Relaxed structures: ScGeTe3

Sheets with different numbers of (001) layers were taken from layered ScGeTe3, stacked as in the bulk. Indices refer to the conventional cell of the ordered crystal (P21/m). Each sheet stands free in vacuum, and its atoms and in-plane lattice relaxed.

ScGeTe3 (P21/m), relaxed in rVV10 (our DFT code):
{"group": "P2_1/m", "cell": {"a": 7.458, "b": 4.046, "c": 10.206, "beta": 91.83}, "sites": [["Ge", "2e", 0.4291, 0.75, 0.7158], ["Sc", "2e", 0.068, 0.75, 0.3285], ["Te", "2e", 0.1014, 0.75, 0.8417], ["Te", "2e", 0.2419, 0.25, 0.4998], ["Te", "2e", 0.3814, 0.75, 0.1531]]}

ScGeTe3 (P21/m), relaxed in LDA (CP2K):
{"group": "P2_1/m", "cell": {"a": 7.243, "b": 3.901, "c": 9.899, "beta": 90.6}, "sites": [["Ge", "2e", 0.4258, 0.75, 0.711], ["Sc", "2e", 0.0712, 0.75, 0.3301], ["Te", "2e", 0.096, 0.75, 0.8413], ["Te", "2e", 0.2489, 0.25, 0.5011], ["Te", "2e", 0.389, 0.75, 0.1539]]}

A sheet of ScGeTe3 (P21/m), 1 layer, relaxed in r2SCAN+rVV10 (our DFT code):
10
Lattice="7.2763 0 0 0 3.9357 0 0 0 20.0775" pbc="T T F"
Te 6.604 0.984 6.542
Te 2.826 2.952 6.537
Ge 4.22 0.984 7.79
Sc 0.458 2.952 8.322
Te 5.314 2.952 9.933
Te 1.65 0.984 10.145
Sc 6.506 0.984 11.756
Ge 2.744 2.952 12.287
Te 4.138 0.984 13.541
Te 0.36 2.952 13.535

A sheet of ScGeTe3 (P21/m), 1 layer, relaxed in rVV10 (our DFT code):
10
Lattice="7.3565 0 0 0 4.0024 0 0 0 20.0775" pbc="T T F"
Te 2.769 3.002 6.438
Te 6.663 1.001 6.483
Ge 4.19 1.001 7.744
Sc 0.432 3.002 8.288
Te 5.385 3.002 9.988
Te 1.656 1.001 10.09
Sc 6.609 1.001 11.789
Ge 2.851 3.002 12.334
Te 4.272 1.001 13.64
Te 0.378 3.002 13.594

A sheet of ScGeTe3 (P21/m), 1 layer, relaxed in LDA (CP2K):
10
Lattice="7.1598 0 0 0 3.8668 0 0 0 20.0775" pbc="T T F"
Te 6.454 0.967 6.603
Te 2.688 2.9 6.565
Ge 4.064 0.967 7.863
Sc 0.41 2.9 8.362
Te 5.196 2.9 9.976
Te 1.657 0.967 10.102
Sc 6.442 0.967 11.716
Ge 2.789 2.9 12.214
Te 4.165 0.967 13.512
Te 0.399 2.9 13.474

A sheet of ScGeTe3 (P21/m), 2 layers, relaxed in r2SCAN+rVV10 (our DFT code):
20
Lattice="7.291 0 0 0 3.9386 0 0 0 30.2806" pbc="T T F"
Te 6.643 0.985 6.487
Te 2.868 2.954 6.485
Ge 4.257 0.985 7.744
Sc 0.495 2.954 8.259
Te 5.379 2.954 9.897
Te 1.703 0.985 10.069
Sc 6.583 0.985 11.691
Ge 2.814 2.954 12.213
Te 4.195 0.985 13.475
Te 0.434 2.954 13.473
Te 6.232 0.985 16.808
Te 2.47 2.954 16.806
Ge 3.852 0.985 18.067
Sc 0.083 2.954 18.59
Te 4.963 2.954 20.211
Te 1.287 0.985 20.384
Sc 6.17 0.985 22.022
Ge 2.409 2.954 22.536
Te 3.797 0.985 23.796
Te 0.022 2.954 23.794

A sheet of ScGeTe3 (P21/m), 2 layers, relaxed in rVV10 (our DFT code):
20
Lattice="7.4062 0 0 0 4.0226 0 0 0 30.2806" pbc="T T F"
Te 2.81 3.017 6.413
Te 6.696 1.006 6.478
Ge 4.207 1.006 7.735
Sc 0.461 3.017 8.235
Te 1.7 1.006 10.03
Te 5.484 3.017 9.976
Sc 6.713 1.006 11.732
Ge 2.94 3.017 12.244
Te 0.468 3.017 13.52
Te 4.335 1.006 13.564
Te 2.436 3.017 16.717
Te 6.303 1.006 16.76
Ge 3.831 1.006 18.037
Sc 0.058 3.017 18.549
Te 1.287 1.006 20.305
Te 5.071 3.017 20.25
Sc 6.31 1.006 22.045
Ge 2.564 3.017 22.545
Te 0.075 3.017 23.802
Te 3.961 1.006 23.867

A sheet of ScGeTe3 (P21/m), 2 layers, relaxed in LDA (CP2K):
20
Lattice="7.1949 0 0 0 3.8776 0 0 0 30.2806" pbc="T T F"
Te 6.449 0.969 6.721
Te 2.689 2.908 6.673
Ge 4.049 0.969 7.985
Sc 0.404 2.908 8.448
Te 5.24 2.908 10.093
Te 1.661 0.969 10.182
Sc 6.49 0.969 11.803
Ge 2.83 2.908 12.278
Te 4.184 0.969 13.593
Te 0.438 2.908 13.552
Te 6.14 0.969 16.728
Te 2.394 2.908 16.687
Ge 3.748 0.969 18.003
Sc 0.088 2.908 18.478
Te 4.917 2.908 20.099
Te 1.338 0.969 20.188
Sc 6.174 0.969 21.833
Ge 2.529 2.908 22.296
Te 3.888 0.969 23.607
Te 0.129 2.908 23.56
